NbNi4Ga (C2/m)

NbNi4Ga was built from TiNi4Ga (C2/m) by replacing Ti by Nb.

How was it computed?
The geometry is from r2SCAN (our DFT code, 500 eV cutoff) under symmetry constraints. Values from the hybrid HSE06 (our DFT code), PBEsol (our DFT code) and the machine-learned potential SevenNet-0 follow a separate relaxation.

Computing times, on virtual CPUs of a shared AMD EPYC server
Method | k-points | One run
r2SCAN (our DFT code) | 12×12×8 | 2.2 min on 1 CPU
PBEsol (our DFT code) | 12×12×8 | 93 s on 1 CPU
r2SCAN-L (VASP) | 12×12×8 | not given
r2SCAN (our DFT code, second run) | 12×12×8 | 75 s on 1 CPU
HSE06 (our DFT code) | 10×10×7 | 55 s on 8 CPUs
SevenNet-0 | n/a | under 1 s on 1 CPU
One run is the wall time to compute the 6-atom cell from scratch, at fixed geometry with those k-points, plus any analysis of its bands, orbitals and charges, which differs between methods.

The properties listed below are for a state with no moment on Ni. HSE06 tends to make a metal's bands too wide and its moments too large, so a GGA is often nearer to measurement. The density of states is a broadened average over interpolated bands, and can be 20% or more from the value at the Fermi level itself.

What does the calculation predict?
Property | r2SCAN | HSE06 | PBEsol | SevenNet-0
Formation energy (eV/atom) | −0.246 | −0.233 | −0.294 | −0.291
Volume per atom (Å³) | 12.17 | 12.17 | 12.04 | 12.45
Bulk modulus (GPa) | n/a | 194 | 205 | 181
Density of states at E_F (states/eV per atom) | 0.65 | 0.45 | 0.65 | n/a
Shear modulus (GPa) | n/a | 50 | 67 | 50
Debye temperature from elasticity (K) | n/a | 344 | 397 | 343
Highest phonon at Γ (cm⁻¹) | 305 | 275 | 305 | 247

It has no band gap in r2SCAN. It has none in HSE06 either.

What is known of its stability?
At 0 K, r2SCAN finds no imaginary vibration at the zone centre.

Where are the atoms?
The crystal is monoclinic (C2/m). Its primitive cell in POSCAR format:
NbNi4Ga
1.0
1.3397 -3.9145 -1.7237
1.34 -3.9142 1.7241
-5.4133 0.0042 0.0004
Nb Ni Ga
1 4 1
Direct
0 0 0
0.3313 0.3313 0.1649
0.6687 0.6687 0.8351
0.3356 0.3356 0.6615
0.6644 0.6644 0.3385
0 0 0.5